Computed properties of NbTiSSe3 (P3m1)

This crystal was modelled from TaMoSSe3 (P3m1; itself made from MoSe2 by substitution) by replacing Ta by Nb, then replacing Mo by Ti.

Structure relaxed by r2SCAN+D3(BJ) in a DFT program. Relaxed separately: the hybrid HSE06+D3(BJ) and rVV10.

Computing times, on virtual CPUs of a shared AMD EPYC server
Method | k-points | One run
r2SCAN+D3(BJ) | 12×12×3 | 59 s on 1 CPU
rVV10 | 12×12×3 | 42 s on 1 CPU
HISS | 10×10×3 | 2 min on 4 CPUs
HSE06+D3(BJ) | 10×10×3 | 2.1 min on 4 CPUs
One run is the wall time to compute the 6-atom cell from scratch, at fixed geometry with those k-points, plus any analysis of its bands, orbitals and charges, which differs between methods.

The formation energy's elemental references include the S8 molecule. HSE06+D3(BJ): In tests on layered crystals, this functional made a layer's own lattice about 1% too small, and put the layers about 3% too close. HSE06+D3(BJ) tends to make a metal's bands too wide and its moments too large, so a GGA is often nearer to measurement. The density of states is a broadened average over interpolated bands, and can be 20% or more from the value at the Fermi level itself.

data_NbTiSSe3
_symmetry_space_group_name_H-M 'P3m1'
_symmetry_Int_Tables_number 156
_cell_length_a 3.434
_cell_length_b 3.434
_cell_length_c 12.6
_cell_angle_alpha 90
_cell_angle_beta 90
_cell_angle_gamma 120
loop_
_atom_site_label
_atom_site_fract_x
_atom_site_fract_y
_atom_site_fract_z
S1 0.3333 0.6667 0.3721
Se1 0 0 0.8788
Se2 0 0 0.6136
Se3 0.3333 0.6667 0.1287
Ti1 0 0 0.2607
Nb1 0.3333 0.6667 0.7462

At 0 K, r2SCAN+D3(BJ) finds no imaginary vibration at the zone centre.

Property | r2SCAN+D3(BJ) | HSE06+D3(BJ) | rVV10
Formation energy (eV/atom) | −1.141 | −1.126 | −0.963
Volume per atom (Å³) | 21.45 | 19.91 | 22.11
Bulk modulus (GPa) | n/a | 57 | 45
Density of states at E_F (states/eV per atom) | 0.51 | 0.35 | 0.65
Shear modulus (GPa) | n/a | 31 | 19

It has no band gap in r2SCAN+D3(BJ), and the states at the Fermi level are mainly Nb d and Se p. It has none in HISS or HSE06+D3(BJ) either. The tight-binding model GFN1-xTB disagrees on the density of states at E_F, giving 1.25 states/eV per atom.